Relaxed structures: Ba5V5O14

In Ba5V5O14, one O atom in 14 (2-fold site) was replaced by N or F. All runs used one cell of 24 atoms, in which the atoms and the lattice relaxed.

N substituting for O (2-fold site) in Ba5V5O14 (P-3m1), 1 in 14, spin-polarized, relaxed in r2SCAN:
24
Lattice="5.7717 0 0 -2.8859 4.9985 0 0 0 12.0299" pbc="T T T"
N 0 3.332 0.041
V 2.886 1.666 1.614
O 1.472 0.85 2.278
O 4.299 0.85 2.278
O 2.886 3.298 2.278
Ba 0 3.332 2.815
V 0 0 3.467
O 0 1.505 4.789
O -1.583 4.246 4.789
O 1.583 4.246 4.789
Ba 2.886 1.666 5.138
V 0 0 6.024
Ba 0 3.332 6.927
O 1.307 0.755 7.236
O 4.464 0.755 7.236
O 2.886 3.489 7.236
V 0 0 8.55
Ba 2.886 1.666 9.238
O 0 1.66 9.759
O -1.448 4.168 9.759
O 1.448 4.168 9.759
V 0 3.332 10.429
Ba 0 0 11.975
O 2.886 1.666 11.968

N substituting for O (2-fold site) in Ba5V5O14 (P-3m1), 1 in 14, spin-polarized, relaxed in PBEsol (doubtful):
24
Lattice="5.7174 0 0 -2.8587 4.9514 0 0 0 11.8287" pbc="T T T"
N 0 3.301 0.048
V 2.859 1.65 1.612
O 1.438 0.83 2.293
O 4.28 0.83 2.293
O 2.859 3.291 2.293
Ba 0 3.301 2.74
V 0 0 3.478
O 0 1.524 4.713
O -1.539 4.19 4.713
O 1.539 4.19 4.713
Ba 2.859 1.65 5.046
V 0 0 5.889
Ba 0 3.301 6.822
O 1.309 0.756 7.108
O 4.408 0.756 7.108
O 2.859 3.44 7.108
V 0 0 8.363
Ba 2.859 1.65 9.092
O 0 1.626 9.551
O -1.451 4.138 9.551
O 1.451 4.138 9.551
V 0 3.301 10.228
Ba 0 0 11.786
O 2.859 1.65 11.76

N substituting for O (2-fold site) in Ba5V5O14 (P-3m1), 1 in 14, spin-polarized, relaxed in r2SCAN+rVV10:
24
Lattice="5.7416 0 0 -2.8708 4.9724 0 0 0 11.9891" pbc="T T T"
N 0 3.315 0.054
V 2.871 1.657 1.601
O 1.46 0.843 2.271
O 4.281 0.843 2.271
O 2.871 3.286 2.271
Ba 0 3.315 2.805
V 0 0 3.454
O 0 1.502 4.772
O -1.57 4.221 4.772
O 1.57 4.221 4.772
Ba 2.871 1.657 5.11
V 0 0 6.003
Ba 0 3.315 6.912
O 1.306 0.754 7.212
O 4.436 0.754 7.212
O 2.871 3.464 7.212
V 0 0 8.523
Ba 2.871 1.657 9.207
O 0 1.649 9.725
O -1.443 4.148 9.725
O 1.443 4.148 9.725
V 0 3.315 10.399
Ba 0 0 11.94
O 2.871 1.657 11.913

F substituting for O (2-fold site) in Ba5V5O14 (P-3m1), 1 in 14, spin-polarized, relaxed in r2SCAN:
24
Lattice="5.7868 0 0 -2.8934 5.0115 0 0 0 12.087" pbc="T T T"
F 0 3.341 0.241
V 2.893 1.671 1.612
O 1.464 0.845 2.252
O 4.323 0.845 2.252
O 2.893 3.321 2.252
Ba 0 3.341 2.919
V 0 0 3.474
O 0 1.52 4.787
O -1.577 4.251 4.787
O 1.577 4.251 4.787
Ba 2.893 1.671 5.195
V 0 0 6.032
Ba 0 3.341 6.913
O 1.307 0.754 7.287
O 4.48 0.754 7.287
O 2.893 3.503 7.287
V 0 0 8.597
Ba 2.893 1.671 9.233
O 0 1.633 9.815
O -1.479 4.195 9.815
O 1.479 4.195 9.815
V 0 3.341 10.418
Ba 0 0 12.037
O 2.893 1.671 11.995

F substituting for O (2-fold site) in Ba5V5O14 (P-3m1), 1 in 14, spin-polarized, relaxed in PBEsol (doubtful):
24
Lattice="5.736 0 0 -2.868 4.9676 0 0 0 11.859" pbc="T T T"
F 0 3.312 0.23
V 2.868 1.656 1.597
O 1.432 0.827 2.249
O 4.304 0.827 2.249
O 2.868 3.314 2.249
Ba 0 3.312 2.855
V 0 0 3.466
O 0 1.531 4.718
O -1.542 4.202 4.718
O 1.542 4.202 4.718
Ba 2.868 1.656 5.087
V 0 0 5.914
Ba 0 3.312 6.788
O 1.316 0.76 7.137
O 4.42 0.76 7.137
O 2.868 3.448 7.137
V 0 0 8.402
Ba 2.868 1.656 9.054
O 0 1.627 9.583
O -1.459 4.154 9.583
O 1.459 4.154 9.583
V 0 3.312 10.195
O 2.868 1.656 11.742
Ba 0 0 11.846

F substituting for O (2-fold site) in Ba5V5O14 (P-3m1), 1 in 14, spin-polarized, relaxed in r2SCAN+rVV10:
24
Lattice="5.756 0 0 -2.878 4.9848 0 0 0 12.049" pbc="T T T"
F 0 3.323 0.253
V 2.878 1.662 1.601
O 1.45 0.837 2.245
O 4.306 0.837 2.245
O 2.878 3.311 2.245
Ba 0 3.323 2.906
V 0 0 3.461
O 0 1.517 4.772
O -1.565 4.227 4.772
O 1.565 4.227 4.772
Ba 2.878 1.662 5.169
V 0 0 6.012
Ba 0 3.323 6.903
O 1.304 0.753 7.262
O 4.452 0.753 7.262
O 2.878 3.479 7.262
V 0 0 8.571
Ba 2.878 1.662 9.208
O 0 1.623 9.782
O -1.473 4.173 9.782
O 1.473 4.173 9.782
V 0 3.323 10.395
O 2.878 1.662 11.942
Ba 0 0 12.006
